Relaxed structures: Ag2CdGeS4

A uniaxial stress strained Ag2CdGeS4 along [100]. Positive strain is tensile. Indices refer to the conventional cell of the ordered crystal (I-42m). The atoms and the rest of the lattice relaxed, so that the only stress is the imposed one.

Ag2CdGeS4 (I-42m), relaxed in HSE06 (our DFT code):
{"group": "I-42m", "cell": {"a": 5.62, "c": 11.783}, "sites": [["Ag", "4d", 0, 0.5, 0.25], ["Cd", "2a", 0, 0, 0], ["Ge", "2b", 0, 0, 0.5], ["S", "8i", 0.2244, 0.2244, 0.614]]}

Ag2CdGeS4 (I-42m), relaxed in PBEsol+D3(BJ) (SIESTA):
{"group": "I-42m", "cell": {"a": 5.537, "c": 11.477}, "sites": [["Ag", "4d", 0, 0.5, 0.25], ["Cd", "2a", 0, 0, 0], ["Ge", "2b", 0, 0, 0.5], ["S", "8i", 0.2291, 0.2291, 0.619]]}

Ag2CdGeS4 (I-42m), -2% uniaxial strain along [100], relaxed in HSE06 (our DFT code):
{"group": "I222", "cell": {"a": 5.508, "b": 5.673, "c": 11.865}, "sites": [["Ag", "4j", 0, 0.5, 0.2512], ["Cd", "2a", 0, 0, 0], ["Ge", "2c", 0, 0, 0.5], ["S", "8k", 0.2253, 0.2239, 0.6139]]}

Ag2CdGeS4 (I-42m), -2% uniaxial strain along [100], relaxed in PBEsol (our DFT code):
{"group": "I222", "cell": {"a": 5.468, "b": 5.632, "c": 11.543}, "sites": [["Ag", "4j", 0, 0.5, 0.2517], ["Cd", "2a", 0, 0, 0], ["Ge", "2c", 0, 0, 0.5], ["S", "8k", 0.2282, 0.2263, 0.6181]]}

Ag2CdGeS4 (I-42m), -2% uniaxial strain along [100], relaxed in r2SCAN (our DFT code):
{"group": "I222", "cell": {"a": 5.496, "b": 5.664, "c": 11.789}, "sites": [["Ag", "4j", 0, 0.5, 0.2515], ["Cd", "2a", 0, 0, 0], ["Ge", "2c", 0, 0, 0.5], ["S", "8k", 0.2258, 0.2242, 0.6152]]}

Ag2CdGeS4 (I-42m), -2% uniaxial strain along [100], relaxed in PBEsol+D3(BJ) (SIESTA):
{"group": "I222", "cell": {"a": 5.426, "b": 5.601, "c": 11.547}, "sites": [["Ag", "4j", 0, 0.5, 0.2537], ["Cd", "2a", 0, 0, 0], ["Ge", "2c", 0, 0, 0.5], ["S", "8k", 0.2318, 0.2268, 0.6189]]}

Ag2CdGeS4 (I-42m), -1% uniaxial strain along [100], relaxed in HSE06 (our DFT code):
{"group": "I222", "cell": {"a": 5.564, "b": 5.646, "c": 11.824}, "sites": [["Ag", "4j", 0, 0.5, 0.2506], ["Cd", "2a", 0, 0, 0], ["Ge", "2c", 0, 0, 0.5], ["S", "8k", 0.2249, 0.2242, 0.614]]}

Ag2CdGeS4 (I-42m), -1% uniaxial strain along [100], relaxed in PBEsol (our DFT code):
{"group": "I222", "cell": {"a": 5.524, "b": 5.606, "c": 11.499}, "sites": [["Ag", "4j", 0, 0.5, 0.2509], ["Cd", "2a", 0, 0, 0], ["Ge", "2c", 0, 0, 0.5], ["S", "8k", 0.2277, 0.2267, 0.6182]]}

Ag2CdGeS4 (I-42m), -1% uniaxial strain along [100], relaxed in r2SCAN (our DFT code):
{"group": "I222", "cell": {"a": 5.552, "b": 5.636, "c": 11.748}, "sites": [["Ag", "4j", 0, 0.5, 0.2508], ["Cd", "2a", 0, 0, 0], ["Ge", "2c", 0, 0, 0.5], ["S", "8k", 0.2253, 0.2245, 0.6152]]}

Ag2CdGeS4 (I-42m), -1% uniaxial strain along [100], relaxed in PBEsol+D3(BJ) (SIESTA):
{"group": "I222", "cell": {"a": 5.482, "b": 5.568, "c": 11.514}, "sites": [["Ag", "4j", 0, 0.5, 0.2519], ["Cd", "2a", 0, 0, 0], ["Ge", "2c", 0, 0, 0.5], ["S", "8k", 0.2305, 0.2279, 0.619]]}

Ag2CdGeS4 (I-42m), +1% uniaxial strain along [100], relaxed in HSE06 (our DFT code):
{"group": "I222", "cell": {"a": 5.593, "b": 5.676, "c": 11.742}, "sites": [["Ag", "4j", 0, 0.5, 0.2507], ["Cd", "2a", 0, 0, 0], ["Ge", "2c", 0, 0, 0.5], ["S", "8k", 0.2247, 0.224, 0.3859]]}

Ag2CdGeS4 (I-42m), +1% uniaxial strain along [100], relaxed in PBEsol (our DFT code):
{"group": "I222", "cell": {"a": 5.554, "b": 5.636, "c": 11.411}, "sites": [["Ag", "4j", 0, 0.5, 0.2509], ["Cd", "2a", 0, 0, 0], ["Ge", "2c", 0, 0, 0.5], ["S", "8k", 0.2275, 0.2265, 0.3816]]}

Ag2CdGeS4 (I-42m), +1% uniaxial strain along [100], relaxed in r2SCAN (our DFT code):
{"group": "I222", "cell": {"a": 5.58, "b": 5.664, "c": 11.667}, "sites": [["Ag", "4j", 0, 0.5, 0.2508], ["Cd", "2a", 0, 0, 0], ["Ge", "2c", 0, 0, 0.5], ["S", "8k", 0.2252, 0.2243, 0.3846]]}

Ag2CdGeS4 (I-42m), +1% uniaxial strain along [100], relaxed in PBEsol+D3(BJ) (SIESTA):
{"group": "I222", "cell": {"a": 5.502, "b": 5.592, "c": 11.444}, "sites": [["Ag", "4j", 0, 0.5, 0.2519], ["Cd", "2a", 0, 0, 0], ["Ge", "2c", 0, 0, 0.5], ["S", "8k", 0.2303, 0.2278, 0.3809]]}

Ag2CdGeS4 (I-42m), +2% uniaxial strain along [100], relaxed in HSE06 (our DFT code):
{"group": "I222", "cell": {"a": 5.566, "b": 5.732, "c": 11.702}, "sites": [["Ag", "4j", 0, 0.5, 0.2514], ["Cd", "2a", 0, 0, 0], ["Ge", "2c", 0, 0, 0.5], ["S", "8k", 0.225, 0.2235, 0.3858]]}

Ag2CdGeS4 (I-42m), +2% uniaxial strain along [100], relaxed in PBEsol (our DFT code):
{"group": "I222", "cell": {"a": 5.528, "b": 5.691, "c": 11.367}, "sites": [["Ag", "4j", 0, 0.5, 0.252], ["Cd", "2a", 0, 0, 0], ["Ge", "2c", 0, 0, 0.5], ["S", "8k", 0.228, 0.2258, 0.3815]]}

Ag2CdGeS4 (I-42m), +2% uniaxial strain along [100], relaxed in r2SCAN (our DFT code):
{"group": "I222", "cell": {"a": 5.552, "b": 5.72, "c": 11.626}, "sites": [["Ag", "4j", 0, 0.5, 0.2517], ["Cd", "2a", 0, 0, 0], ["Ge", "2c", 0, 0, 0.5], ["S", "8k", 0.2256, 0.2237, 0.3846]]}

Ag2CdGeS4 (I-42m), +2% uniaxial strain along [100], relaxed in PBEsol+D3(BJ) (SIESTA):
{"group": "I222", "cell": {"a": 5.469, "b": 5.648, "c": 11.409}, "sites": [["Ag", "4j", 0, 0.5, 0.254], ["Cd", "2a", 0, 0, 0], ["Ge", "2c", 0, 0, 0.5], ["S", "8k", 0.2317, 0.2265, 0.3808]]}

Ag2CdGeS4 (I-42m), +2% uniaxial strain along [100], other dimensions held, relaxed in HSE06 (our DFT code):
{"group": "I222", "cell": {"a": 5.62, "b": 5.732, "c": 11.783}, "sites": [["Ag", "4j", 0, 0.5, 0.2508], ["Cd", "2a", 0, 0, 0], ["Ge", "2c", 0, 0, 0.5], ["S", "8k", 0.2243, 0.2235, 0.3863]]}

Ag2CdGeS4 (I-42m), +2% uniaxial strain along [100], other dimensions held, relaxed in PBEsol (our DFT code):
{"group": "I222", "cell": {"a": 5.58, "b": 5.691, "c": 11.455}, "sites": [["Ag", "4j", 0, 0.5, 0.2511], ["Cd", "2a", 0, 0, 0], ["Ge", "2c", 0, 0, 0.5], ["S", "8k", 0.2272, 0.226, 0.3819]]}

Ag2CdGeS4 (I-42m), +2% uniaxial strain along [100], other dimensions held, relaxed in r2SCAN (our DFT code):
{"group": "I222", "cell": {"a": 5.608, "b": 5.72, "c": 11.708}, "sites": [["Ag", "4j", 0, 0.5, 0.251], ["Cd", "2a", 0, 0, 0], ["Ge", "2c", 0, 0, 0.5], ["S", "8k", 0.2248, 0.2238, 0.385]]}

Ag2CdGeS4 (I-42m), +2% uniaxial strain along [100], other dimensions held, relaxed in PBEsol+D3(BJ) (SIESTA):
{"group": "I222", "cell": {"a": 5.537, "b": 5.648, "c": 11.477}, "sites": [["Ag", "4j", 0, 0.5, 0.2522], ["Cd", "2a", 0, 0, 0], ["Ge", "2c", 0, 0, 0.5], ["S", "8k", 0.2301, 0.2274, 0.381]]}
